Computed properties of ScInYN3 (C2/m)

This crystal was modelled from ScInAlN3 (C2/m; itself made from ScN by substitution) by replacing Al by Y.

LDA: plane-wave DFT (Quantum ESPRESSO), gave the structure
PET-OMat-S: machine-learned potential, relaxed for itself
LAK: meta-GGA DFT (VASP), at the LDA geometry
PBE: plane-wave DFT (VASP), at the LDA geometry

Computing times, on virtual CPUs of a shared server
Method | k-points | One run
LDA (Quantum ESPRESSO) | 8×4×8 | 3 min on 8 CPUs
PBE (VASP) | 8×4×8 | not given
LAK (VASP) | 8×4×8 | not given
PET-OMat-S | n/a | under 1 s on 1 CPU
One run is the wall time to compute the 12-atom cell from scratch, at fixed geometry with those k-points, plus any analysis of its bands, orbitals and charges, which differs between methods.

The crystal is monoclinic, C2/m (No. 12), with a = 14.087 Å, b = 3.306 Å, c = 6.570 Å, β = 103.1°. Its sites are N 4i (0.1700, 0, 0.591), 4i (0.1714, 0, 0.068), 4i (0.4944, 0, 0.247); Y 2a (0, 0, 0), 2c (0, 0, 1/2); Sc 4i (0.3290, 0, 0.164); In 4i (0.6679, 0, 0.331). Y has 6 N at 2.33 to 2.35 Å; Sc has 6 N at 2.17 to 2.30 Å; In has 6 N at 2.22 to 2.40 Å.

Property | Method and value
Band gap (eV) | LDA gives 0.91, LAK gives 1.67, PBE gives 1.00
Formation energy (eV/atom) | LDA gives −1.432, PET-OMat-S gives −1.126
Volume per atom (Å³) | LDA gives 12.42, PET-OMat-S gives 13.17
Bulk modulus (GPa) | PET-OMat-S gives 159
Harmonic-mean electron mass (m_e) | LDA gives 0.293, PBE gives 0.305

In LDA the gap is indirect; the valence edge is mainly N p; the conduction edge is mainly Y d.

At 0 K, PET-OMat-S finds no imaginary vibration in a supercell of 24 atoms.